Relaxed structures: CsRb4Br5

Films of CsRb4Br5 were cut with (001), (010) or (100) faces. Each has the bulk's composition, and bare surfaces. Indices refer to the conventional cell of the ordered crystal (Immm). On the cubic axes of the simpler crystal in which Rb and Cs aren't told apart, (001) is of the type {110}, (010) is of the type {100} and (100) is of the type {110}. The in-plane lattice was held at the bulk's, and all atoms relaxed.

The (001) surface of CsRb4Br5 (Immm), 12.2 Å film, relaxed in HSE06:
10
Lattice="4.9792 0 0 0 7.0698 0 0 0 22.9187" pbc="T T F"
Br 2.49 0 6.549
Rb 2.49 3.535 6.553
Br 0 3.535 8.794
Rb 0 0 8.867
Br 2.49 0 11.459
Cs 2.49 3.535 11.459
Rb 0 0 14.052
Br 0 3.535 14.125
Br 2.49 0 16.37
Rb 2.49 3.535 16.366

The (001) surface of CsRb4Br5 (Immm), 12.2 Å film, relaxed in PBEsol:
10
Lattice="4.8835 0 0 0 6.9327 0 0 0 22.9187" pbc="T T F"
Br 2.442 0 6.639
Rb 2.442 3.466 6.634
Rb 0 0 8.93
Br 0 3.466 8.852
Br 2.442 0 11.459
Cs 2.442 3.466 11.459
Rb 0 0 13.989
Br 0 3.466 14.066
Br 2.442 0 16.28
Rb 2.442 3.466 16.285

The (001) surface of CsRb4Br5 (Immm), 12.2 Å film, relaxed in r2SCAN:
10
Lattice="4.9433 0 0 0 7.0231 0 0 0 22.9187" pbc="T T F"
Rb 2.472 3.512 6.549
Br 2.472 0 6.578
Br 0 3.512 8.803
Rb 0 0 8.901
Br 2.472 0 11.459
Cs 2.472 3.512 11.459
Rb 0 0 14.018
Br 0 3.512 14.115
Br 2.472 0 16.341
Rb 2.472 3.512 16.37

The (010) surface of CsRb4Br5 (Immm), 10.4 Å film, relaxed in HSE06:
30
Lattice="24.9536 0 0 0 4.9792 0 0 0 19.9327" pbc="T T F"
Br 0 0 6.362
Cs 12.477 2.49 6.366
Br 4.942 0 6.48
Br 9.833 0 6.47
Br 15.12 0 6.47
Br 20.011 0 6.48
Rb 2.491 2.49 6.495
Rb 7.403 2.49 6.531
Rb 17.551 2.49 6.531
Rb 22.462 2.49 6.495
Cs 0 0 9.966
Rb 5.038 0 9.966
Rb 9.968 0 9.966
Rb 14.986 0 9.966
Rb 19.916 0 9.966
Br 2.617 2.49 9.966
Br 7.498 2.49 9.966
Br 12.477 2.49 9.966
Br 17.455 2.49 9.966
Br 22.337 2.49 9.966
Rb 2.491 2.49 13.438
Rb 7.403 2.49 13.401
Rb 17.551 2.49 13.401
Rb 22.462 2.49 13.438
Br 4.942 0 13.453
Br 9.833 0 13.463
Br 15.12 0 13.463
Br 20.011 0 13.453
Br 0 0 13.571
Cs 12.477 2.49 13.567

The (010) surface of CsRb4Br5 (Immm), 10.4 Å film, relaxed in PBEsol:
30
Lattice="24.4726 0 0 0 4.8835 0 0 0 19.9327" pbc="T T F"
Br 0 0 6.43
Cs 12.236 2.442 6.441
Br 4.846 0 6.548
Br 9.647 0 6.541
Br 14.826 0 6.541
Br 19.627 0 6.548
Rb 2.44 2.442 6.561
Rb 7.259 2.442 6.592
Rb 17.214 2.442 6.592
Rb 22.032 2.442 6.561
Cs 0 0 9.966
Rb 4.946 0 9.966
Rb 9.779 0 9.966
Rb 14.694 0 9.966
Rb 19.526 0 9.966
Br 2.568 2.442 9.966
Br 7.359 2.442 9.966
Br 12.236 2.442 9.966
Br 17.114 2.442 9.966
Br 21.905 2.442 9.966
Rb 7.259 2.442 13.34
Rb 17.214 2.442 13.34
Br 4.846 0 13.385
Br 9.647 0 13.392
Br 14.826 0 13.392
Br 19.627 0 13.385
Rb 2.44 2.442 13.372
Rb 22.032 2.442 13.372
Br 0 0 13.503
Cs 12.236 2.442 13.492

The (010) surface of CsRb4Br5 (Immm), 10.4 Å film, relaxed in r2SCAN:
30
Lattice="24.8014 0 0 0 4.9433 0 0 0 19.9327" pbc="T T F"
Br 0 0 6.379
Cs 12.401 2.472 6.374
Br 4.905 0 6.51
Br 9.76 0 6.501
Br 15.041 0 6.501
Br 19.896 0 6.51
Rb 2.472 2.472 6.512
Rb 7.347 2.472 6.547
Rb 17.454 2.472 6.547
Rb 22.33 2.472 6.512
Cs 0 0 9.966
Rb 5.02 0 9.966
Rb 9.912 0 9.966
Rb 14.89 0 9.966
Rb 19.781 0 9.966
Br 2.616 2.472 9.966
Br 7.46 2.472 9.966
Br 12.401 2.472 9.966
Br 17.342 2.472 9.966
Br 22.186 2.472 9.966
Br 4.905 0 13.423
Br 9.76 0 13.431
Br 15.041 0 13.431
Br 19.896 0 13.423
Rb 2.472 2.472 13.42
Rb 7.347 2.472 13.385
Rb 17.454 2.472 13.385
Rb 22.33 2.472 13.42
Br 0 0 13.554
Cs 12.401 2.472 13.558

The (100) surface of CsRb4Br5 (Immm), 9.8 Å film, relaxed in HSE06:
40
Lattice="7.0698 0 0 0 24.9536 0 0 0 20.3251" pbc="T T F"
Br 0 2.623 6.429
Cs 3.535 12.477 6.431
Br 0 22.33 6.429
Br 0 7.507 6.538
Br 0 17.447 6.538
Rb 3.535 2.536 6.587
Rb 3.535 7.442 6.624
Br 0 12.477 6.586
Rb 3.535 17.511 6.624
Rb 3.535 22.418 6.587
Cs 0 0 8.806
Br 3.535 0 8.824
Rb 0 5.017 8.834
Rb 0 19.937 8.834
Br 3.535 4.973 8.899
Br 3.535 9.894 8.88
Rb 0 9.965 8.856
Rb 0 14.988 8.856
Br 3.535 15.06 8.88
Br 3.535 19.981 8.899
Br 0 2.583 11.445
Br 0 7.504 11.426
Br 0 17.45 11.426
Br 0 22.371 11.445
Rb 3.535 2.512 11.469
Rb 3.535 7.46 11.491
Br 0 12.477 11.501
Cs 3.535 12.477 11.519
Rb 3.535 17.494 11.491
Rb 3.535 22.442 11.469
Br 3.535 0 13.739
Rb 0 5.034 13.701
Rb 0 9.941 13.739
Rb 0 15.013 13.739
Rb 0 19.919 13.701
Br 3.535 4.97 13.787
Br 3.535 19.983 13.787
Cs 0 0 13.894
Br 3.535 9.853 13.896
Br 3.535 15.1 13.896

The (100) surface of CsRb4Br5 (Immm), 9.8 Å film, relaxed in PBEsol:
40
Lattice="6.9327 0 0 0 24.4726 0 0 0 20.3251" pbc="T T F"
Br 0 2.573 6.498
Cs 3.466 12.236 6.494
Br 0 21.899 6.498
Rb 3.466 2.486 6.643
Br 0 7.363 6.605
Br 0 17.11 6.605
Rb 3.466 21.986 6.643
Rb 3.466 7.3 6.676
Br 0 12.236 6.65
Rb 3.466 17.173 6.676
Cs 0 0 8.84
Br 3.466 0 8.858
Rb 0 4.921 8.873
Br 3.466 4.878 8.929
Br 3.466 9.709 8.906
Rb 0 9.777 8.894
Rb 0 14.696 8.894
Br 3.466 14.763 8.906
Rb 0 19.552 8.873
Br 3.466 19.594 8.929
Br 0 2.527 11.419
Rb 3.466 2.459 11.431
Br 0 7.358 11.396
Br 0 17.115 11.396
Br 0 21.946 11.419
Rb 3.466 22.013 11.431
Rb 3.466 7.316 11.452
Br 0 12.236 11.467
Cs 3.466 12.236 11.485
Rb 3.466 17.157 11.452
Rb 0 4.937 13.649
Rb 0 19.536 13.649
Br 3.466 0 13.675
Br 3.466 4.874 13.72
Rb 0 9.75 13.682
Rb 0 14.723 13.682
Br 3.466 19.599 13.72
Cs 0 0 13.831
Br 3.466 9.663 13.827
Br 3.466 14.81 13.827

The (100) surface of CsRb4Br5 (Immm), 9.8 Å film, relaxed in r2SCAN:
40
Lattice="7.0231 0 0 0 24.8014 0 0 0 20.3251" pbc="T T F"
Cs 3.512 12.401 6.419
Br 0 2.618 6.452
Br 0 22.183 6.452
Rb 3.512 2.522 6.586
Rb 3.512 7.393 6.615
Br 0 7.465 6.563
Br 0 12.401 6.623
Br 0 17.336 6.563
Rb 3.512 17.409 6.615
Rb 3.512 22.279 6.586
Cs 0 0 8.839
Br 3.512 0 8.842
Br 3.512 4.944 8.913
Rb 0 4.992 8.869
Br 3.512 9.826 8.888
Rb 0 9.907 8.894
Rb 0 14.895 8.894
Br 3.512 14.975 8.888
Rb 0 19.81 8.869
Br 3.512 19.857 8.913
Rb 3.512 2.494 11.431
Br 0 2.575 11.437
Br 0 7.457 11.412
Br 0 17.345 11.412
Br 0 22.227 11.437
Rb 3.512 22.307 11.431
Rb 3.512 7.409 11.456
Br 0 12.401 11.484
Cs 3.512 12.401 11.486
Rb 3.512 17.392 11.456
Br 3.512 0 13.703
Rb 0 5.008 13.71
Rb 0 9.879 13.739
Rb 0 14.923 13.739
Rb 0 19.793 13.71
Br 3.512 4.936 13.762
Br 3.512 19.866 13.762
Cs 0 0 13.906
Br 3.512 9.783 13.873
Br 3.512 15.019 13.873
